Relaxed structures: EuAgSeF

In EuAgSeF, every Se atom was replaced by S or Te. Each began in the structure of EuAgSeF, and the atoms and the lattice relaxed within its symmetry.

EuAgSeF (P4/nmm), spin-polarized, relaxed in BEEF-vdW (VASP):
{"group": "P4/nmm", "origin": 2, "cell": {"a": 4.192, "c": 9.518}, "sites": [["Ag", "2a", 0.25, 0.75, 0], ["Eu", "2c", 0.25, 0.25, 0.6532], ["F", "2b", 0.25, 0.75, 0.5], ["Se", "2c", 0.25, 0.25, 0.2029]]}

EuAgSF (P4/nmm), spin-polarized, relaxed in BEEF-vdW (VASP):
{"group": "P4/nmm", "origin": 2, "cell": {"a": 4.086, "c": 9.287}, "sites": [["Ag", "2a", 0.25, 0.75, 0], ["Eu", "2c", 0.25, 0.25, 0.6611], ["F", "2b", 0.25, 0.75, 0.5], ["S", "2c", 0.25, 0.25, 0.2015]]}

EuAgSF (P4/nmm), spin-polarized, relaxed in r2SCAN (our DFT code):
{"group": "P4/nmm", "origin": 2, "cell": {"a": 4.016, "c": 9.111}, "sites": [["Ag", "2a", 0.25, 0.75, 0], ["Eu", "2c", 0.25, 0.25, 0.6604], ["F", "2b", 0.25, 0.75, 0.5], ["S", "2c", 0.25, 0.25, 0.2007]]}

EuAgSF (P4/nmm), spin-polarized, relaxed in HSE06 (our DFT code):
{"group": "P4/nmm", "origin": 2, "cell": {"a": 4.076, "c": 9.093}, "sites": [["Ag", "2a", 0.25, 0.75, 0], ["Eu", "2c", 0.25, 0.25, 0.6591], ["F", "2b", 0.25, 0.75, 0.5], ["S", "2c", 0.25, 0.25, 0.1923]]}

EuAgTeF (P4/nmm), spin-polarized, relaxed in BEEF-vdW (VASP):
{"group": "P4/nmm", "origin": 2, "cell": {"a": 4.36, "c": 9.907}, "sites": [["Ag", "2a", 0.25, 0.75, 0], ["Eu", "2c", 0.25, 0.25, 0.6401], ["F", "2b", 0.25, 0.75, 0.5], ["Te", "2c", 0.25, 0.25, 0.2014]]}

EuAgTeF (P4/nmm), held on the lattice of EuAgSeF, spin-polarized, relaxed in BEEF-vdW (VASP):
{"group": "P4/nmm", "origin": 2, "cell": {"a": 4.192, "c": 9.517}, "sites": [["Ag", "2a", 0.25, 0.75, 0], ["Eu", "2c", 0.25, 0.25, 0.6456], ["F", "2b", 0.25, 0.75, 0.5], ["Te", "2c", 0.25, 0.25, 0.2075]]}

EuAgTeF (P4/nmm), held on the lattice of EuAgSeF, spin-polarized, relaxed in r2SCAN (our DFT code):
{"group": "P4/nmm", "origin": 2, "cell": {"a": 4.115, "c": 9.318}, "sites": [["Ag", "2a", 0.25, 0.75, 0], ["Eu", "2c", 0.25, 0.25, 0.6445], ["F", "2b", 0.25, 0.75, 0.5], ["Te", "2c", 0.25, 0.25, 0.208]]}

EuAgTeF (P4/nmm), held on the lattice of EuAgSeF, spin-polarized, relaxed in HSE06 (our DFT code):
{"group": "P4/nmm", "origin": 2, "cell": {"a": 4.171, "c": 9.308}, "sites": [["Ag", "2a", 0.25, 0.75, 0], ["Eu", "2c", 0.25, 0.25, 0.6437], ["F", "2b", 0.25, 0.75, 0.5], ["Te", "2c", 0.25, 0.25, 0.2044]]}
